Relaxed structures: Ba4Cu2O3S3

One point defect at a time was put into Ba4Cu2O3S3: Ba vacancy (site 4 of 4); F interstitial. The perfect cell has 36 atoms. Its lattice was held, and the atoms relaxed.

Ba4Cu2O3S3 (P1), relaxed in PBE:
36
Lattice="2.7568 -4.0108 -8.5162 -7.8127 6.0162 -0.0567 7.8127 6.0162 0.0567" pbc="T T T"
O 2.739 -0.001 -8.514
O 10.552 2.005 -8.457
O 2.739 4.01 -8.514
Ba 4.427 -2.006 -7.775
Ba 4.427 2.005 -7.775
Ba 4.427 6.016 -7.775
O 0.264 0.001 -6.971
O 0.264 4.012 -6.971
O 8.077 2.007 -6.914
Cu 2.124 0 -6.435
Cu 2.124 4.011 -6.435
Cu 2.124 8.022 -6.435
O -3.808 2.005 -5.899
O 4.004 0 -5.842
O 4.004 4.011 -5.842
Ba -0.692 2.006 -5.278
Ba -0.692 6.017 -5.278
Ba 7.121 4.011 -5.221
S 1.328 0 -4.227
S 1.328 4.011 -4.227
S 1.328 8.022 -4.227
Ba 3.551 2.005 -3.791
Ba -4.261 4.01 -3.848
Ba 3.551 6.016 -3.791
S -1.427 4.011 -2.822
S 6.386 6.016 -2.765
S -1.427 8.022 -2.822
Cu 0.668 0 -1.955
Cu 0.668 4.011 -1.955
Cu 0.668 8.021 -1.955
S -4.927 6.016 -1.401
S 2.885 4.01 -1.345
S 2.885 8.021 -1.345
Ba -1.953 2.006 -0.401
Ba -1.953 6.017 -0.401
Ba -1.953 10.028 -0.401

A neutral Ba vacancy (site 4 of 4) in Ba4Cu2O3S3 (P1), 36-atom cell, relaxed in PBE:
35
Lattice="2.7568 -4.0108 -8.5162 -7.8127 6.0162 -0.0567 7.8127 6.0162 0.0567" pbc="T T T"
O 2.845 3.666 -8.402
Ba 3.867 6.145 -7.919
Ba 4.483 -1.977 -7.814
Ba 4.642 1.953 -7.703
O 0.395 0.038 -7.001
O 0.356 3.727 -6.878
O 7.887 2.236 -6.748
Cu 2.23 0.011 -6.459
Cu 2.199 3.848 -6.396
Cu 1.875 8.151 -6.268
O 4.094 -0.025 -5.831
O 4.052 4.029 -5.783
Ba -0.576 5.878 -5.75
O -4.161 1.973 -5.731
Ba 6.977 4.252 -5.442
Ba -0.631 2 -5.209
S 1.363 0.016 -4.233
S 1.337 4.019 -4.179
S 0.906 8.022 -3.96
Ba -4.26 4.025 -3.871
Ba 3.605 2.026 -3.763
Ba 3.54 6.023 -3.751
S -1.055 7.942 -3.096
S -1.436 4.053 -2.841
S 6.384 5.973 -2.813
Cu 0.689 0.131 -2.053
Cu 0.68 4.037 -1.951
Cu 0.705 7.85 -1.682
S 2.888 4.005 -1.386
S -4.917 5.985 -1.417
S 2.884 8.116 -1.277
Ba -1.925 1.867 -0.45
Ba -1.932 5.956 -0.331
O 0.118 0.374 -0.21
O 0.095 4.027 -0.036

A neutral F interstitial in Ba4Cu2O3S3 (P1), 36-atom cell, relaxed in PBE:
37
Lattice="2.7568 -4.0108 -8.5162 -7.8127 6.0162 -0.0567 7.8127 6.0162 0.0567" pbc="T T T"
O 2.858 -0.003 -8.49
O 2.7 -3.936 -8.444
Ba 4.502 2.011 -7.764
Ba 4.301 6 -7.808
Ba 4.526 -2.004 -7.744
O 0.523 0.013 -6.983
O 0.156 4.012 -7.013
O 7.998 2.003 -6.941
Cu 1.996 3.918 -6.474
Cu 2.028 8.115 -6.453
Cu 2.3 0.004 -6.425
O -4.003 2.27 -5.9
O 3.78 3.754 -5.884
O 4.148 0.005 -5.816
F 5.605 5.999 -5.701
Ba -0.677 1.958 -5.257
Ba 7.152 4.05 -5.181
Ba -0.759 6.021 -5.247
S 1.368 0 -4.224
S 1.329 4.053 -4.24
S 1.339 7.977 -4.217
Ba 3.64 6.017 -3.889
Ba 3.547 2.023 -3.8
Ba -4.256 3.991 -3.828
S -1.405 3.999 -2.783
S -1.446 8.03 -2.804
S 6.446 6.019 -2.638
Cu 0.7 4.017 -1.952
Cu 0.638 7.986 -1.953
Cu 0.703 0.03 -1.9
S 2.904 4.031 -1.396
S -4.923 5.992 -1.355
S 2.852 8.026 -1.346
Ba -1.95 2.028 -0.366
Ba -1.951 5.993 -0.39
Ba -2.029 10.026 -0.38
O -0.092 7.955 -0.001
